Crystal record: Ca3MnCr2O8 (P21)

The starting structure is that of Ca3Fe2TiO8 (P21), with Fe replaced by Cr, and Ti replaced by Mn.

VASP relaxed the atoms and the lattice in PBE+U, with PBE PAW potentials (O, Ca_pv, Cr_pv, Mn_pv), a 520 eV cutoff, Gaussian smearing of 0.05 eV, U = 3.7 eV on Cr d, U = 3.9 eV on Mn d and 4×4×2 k-points along the computed cell's own vectors. r2SCAN was run once at that geometry, with no U, from the same starting spins. Its potential for Cr has the 3p shell in the core. The spins are collinear and spin–orbit coupling is left out, so no moment has an orbital part. An atom's moment is the part within a sphere round it, so the atoms' moments needn't add up to the cell's. In a test, such moments on V to Ni lay typically 0.2 to 0.4 μB from measured ordered moments. In a test, a search of spin orders like the one below ended with antiparallel spins for three in four known antiferromagnets, and with parallel ones for seven in eight ferromagnets.

Computing times, on virtual CPUs of a shared server
Method | k-points | Work | Runs | Total CPU time
PBE+U (VASP) | 4×4×2 | 1 cell of 28 atoms, relaxed | 5 | 4.9 h
r2SCAN (VASP) | 4×4×2 | 1 cell of 28 atoms, fixed geometry | 1 | 3.1 h
A total includes any relaxation, mostly from another method's geometry, and further runs for band edges, spin states, other properties or references, whose cells and meshes can differ.

The PBE+U formation energy is against the pure elements, each relaxed by the same method but with no U on Cr or Mn. It includes the fitted corrections of Wang et al. (2021) that the Materials Project uses: −0.687 eV for each O, −1.999 eV for each Cr and −1.668 eV for each Mn. In a test on known compounds, such values lay typically 0.05 eV per atom from measured enthalpies, and over 0.18 in one case of ten. It doesn't show whether the crystal is stable against other compounds.

The crystal is monoclinic, P21 (No. 4), with a = 5.495 Å, b = 5.436 Å, c = 11.324 Å, β = 90.2°. These and the sites are of the conventional cell, and the computed one has 28 atoms.

Element | Site | Position | Spin moment in PBE+U (μB) | Spin moment in r2SCAN (μB)
O | 2a | 0.0340, 0.7732, 0.6434 | −0.01 | 0.03
O | 2a | 0.0209, 0.7816, 0.3552 | −0.01 | 0.04
O | 2a | 0.4802, 0.2221, 0.2986 | −0.04 | 0.01
O | 2a | 0.4711, 0.2308, 0.7024 | −0.04 | 0.01
O | 2a | 0.6316, 0.5910, 0.0001 | −0.03 | 0.00
O | 2a | 0.1853, 0.5167, 0.1505 | −0.04 | 0.00
O | 2a | 0.8152, 0.0175, 0.1519 | −0.07 | −0.02
O | 2a | 0.3429, 0.4737, 0.5032 | −0.02 | 0.04
Ca | 2a | 0.2312, 0.9722, 0.1936 | 0.01 | 0.02
Ca | 2a | 0.7702, 0.4729, 0.1940 | 0.01 | 0.02
Ca | 2a | 0.2341, 0.0362, 0.5000 | 0.01 | 0.01
Cr | 2a | 0.6885, 0.9442, 0.0003 | 2.84 | 2.72
Cr | 2a | 0.2563, 0.5001, 0.3344 | 2.88 | 2.80
Mn | 2a | 0.2588, 0.4996, 0.6657 | 3.23 | 3.06

Net spin moment of the 28-atom cell: PBE+U gives 18.00 μB, r2SCAN gives 18.00 μB
Formation energy: PBE+U gives −2.639 eV/atom
Volume: PBE+U gives 12.08 Å³ per atom

In PBE+U the state given has parallel spins, and a gap at the computed k-points. Its spins started with sizes of 4 μB on Cr and 5 μB on Mn. The crystal was first relaxed from a start with parallel spins, and two other patterns of signs were then tried at that geometry. The first state is the one given. The nearest other had antiparallel spins that cancel, and lay 20 meV per atom of Cr or Mn above it. An order that wasn't tried may lie lower. The relaxation kept the symmetry of the atoms and their starting spins. Any distortions of under 0.02 Å were then averaged out.